Relaxed structures: KScTi2O6

In KScTi2O6, every Ti atom was replaced by Zr, Nb or Hf. Each began in the structure of KScTi2O6, and the atoms and the lattice relaxed within its symmetry.

KScHf2O6 (I-42m), held on the lattice of KScTi2O6, relaxed in PBEsol (Quantum ESPRESSO):
{"group": "I-42m", "cell": {"a": 5.282, "c": 7.787}, "sites": [["Hf", "4d", 0, 0.5, 0.25], ["K", "2a", 0, 0, 0], ["O", "4c", 0, 0.5, 0], ["O", "8i", 0.1653, 0.1653, 0.7077], ["Sc", "2b", 0, 0, 0.5]]}
